Relaxed structures: LiLuTe2

In LiLuTe2, a fraction x of the Lu atoms was replaced by Sc. Every composition used one cell of 12 atoms with 3 of these sites, and the atoms and the lattice relaxed.

LiLuTe2 (P-3m1), relaxed in LDA (GPAW):
{"group": "P-3m1", "cell": {"a": 4.127, "c": 6.854}, "sites": [["Li", "1a", 0, 0, 0], ["Lu", "1b", 0, 0, 0.5], ["Te", "2d", "1/3", "2/3", 0.7564]]}

LiLuTe2 (P-3m1), relaxed in rMS-RPBEl (VASP):
{"group": "P-3m1", "cell": {"a": 4.273, "c": 7.114}, "sites": [["Li", "1a", 0, 0, 0], ["Lu", "1b", 0, 0, 0.5], ["Te", "2d", "1/3", "2/3", 0.7483]]}

LiLuTe2 (P-3m1), relaxed in AM05 (SIESTA):
{"group": "P-3m1", "cell": {"a": 4.199, "c": 7.036}, "sites": [["Li", "1a", 0, 0, 0], ["Lu", "1b", 0, 0, 0.5], ["Te", "2d", "1/3", "2/3", 0.7521]]}

Li3Lu2ScTe6 (P-31m), relaxed in PBEsol (our DFT code):
{"group": "P-31m", "cell": {"a": 7.182, "c": 6.926}, "sites": [["Li", "1a", 0, 0, 0], ["Li", "2c", "1/3", "2/3", 0], ["Lu", "2d", "1/3", "2/3", 0.5], ["Sc", "1b", 0, 0, 0.5], ["Te", "6k", 0, 0.3273, 0.2474]]}

Li3Lu2ScTe6 (P-31m), relaxed in LDA (GPAW):
{"group": "P-31m", "cell": {"a": 7.098, "c": 6.82}, "sites": [["Li", "1a", 0, 0, 0], ["Li", "2c", "1/3", "2/3", 0], ["Lu", "2d", "1/3", "2/3", 0.5], ["Sc", "1b", 0, 0, 0.5], ["Te", "6k", 0, 0.3274, 0.246]]}

Li3Lu2ScTe6 (P-31m), relaxed in r2SCAN+D3(BJ)-ATM (our DFT code):
{"group": "P-31m", "cell": {"a": 7.255, "c": 6.997}, "sites": [["Li", "1a", 0, 0, 0], ["Li", "2c", "1/3", "2/3", 0], ["Lu", "2d", "1/3", "2/3", 0.5], ["Sc", "1b", 0, 0, 0.5], ["Te", "6k", 0, 0.3276, 0.2499]]}

Li3Lu2ScTe6 (P-31m), relaxed in rMS-RPBEl (VASP):
{"group": "P-31m", "cell": {"a": 7.353, "c": 7.086}, "sites": [["Li", "1a", 0, 0, 0], ["Li", "2c", "1/3", "2/3", 0], ["Lu", "2d", "1/3", "2/3", 0.5], ["Sc", "1b", 0, 0, 0.5], ["Te", "6k", 0, 0.3284, 0.2534]]}

Li3Lu2ScTe6 (P-31m), relaxed in AM05 (SIESTA):
{"group": "P-31m", "cell": {"a": 7.215, "c": 7.002}, "sites": [["Li", "1a", 0, 0, 0], ["Li", "2c", "1/3", "2/3", 0], ["Lu", "2d", "1/3", "2/3", 0.5], ["Sc", "1b", 0, 0, 0.5], ["Te", "6k", 0, 0.3273, 0.2502]]}

Li3LuSc2Te6 (P-31m), relaxed in PBEsol (our DFT code):
{"group": "P-31m", "cell": {"a": 7.126, "c": 6.887}, "sites": [["Li", "1a", 0, 0, 0], ["Li", "2c", "1/3", "2/3", 0], ["Lu", "1b", 0, 0, 0.5], ["Sc", "2d", "1/3", "2/3", 0.5], ["Te", "6k", 0, 0.3396, 0.2497]]}

Li3LuSc2Te6 (P-31m), relaxed in LDA (GPAW):
{"group": "P-31m", "cell": {"a": 7.045, "c": 6.785}, "sites": [["Li", "1a", 0, 0, 0], ["Li", "2c", "1/3", "2/3", 0], ["Lu", "1b", 0, 0, 0.5], ["Sc", "2d", "1/3", "2/3", 0.5], ["Te", "6k", 0, 0.3395, 0.2485]]}

Li3LuSc2Te6 (P-31m), relaxed in rMS-RPBEl (VASP):
{"group": "P-31m", "cell": {"a": 7.285, "c": 7.074}, "sites": [["Li", "1a", 0, 0, 0], ["Li", "2c", "1/3", "2/3", 0], ["Lu", "1b", 0, 0, 0.5], ["Sc", "2d", "1/3", "2/3", 0.5], ["Te", "6k", 0, 0.3385, 0.2552]]}

LiScTe2 (P-3m1), relaxed in LDA (GPAW):
{"group": "P-3m1", "cell": {"a": 4.036, "c": 6.747}, "sites": [["Li", "1a", 0, 0, 0], ["Sc", "1b", 0, 0, 0.5], ["Te", "2d", "1/3", "2/3", 0.2508]]}

LiScTe2 (P-3m1), relaxed in r2SCAN+D3(BJ)-ATM (our DFT code):
{"group": "P-3m1", "cell": {"a": 4.122, "c": 6.911}, "sites": [["Li", "1a", 0, 0, 0], ["Sc", "1b", 0, 0, 0.5], ["Te", "2d", "1/3", "2/3", 0.7461]]}

LiScTe2 (P-3m1), relaxed in rMS-RPBEl (VASP):
{"group": "P-3m1", "cell": {"a": 4.172, "c": 7.047}, "sites": [["Li", "1a", 0, 0, 0], ["Sc", "1b", 0, 0, 0.5], ["Te", "2d", "1/3", "2/3", 0.7432]]}

LiScTe2 (P-3m1), relaxed in AM05 (SIESTA):
{"group": "P-3m1", "cell": {"a": 4.101, "c": 6.937}, "sites": [["Li", "1a", 0, 0, 0], ["Sc", "1b", 0, 0, 0.5], ["Te", "2d", "1/3", "2/3", 0.255]]}
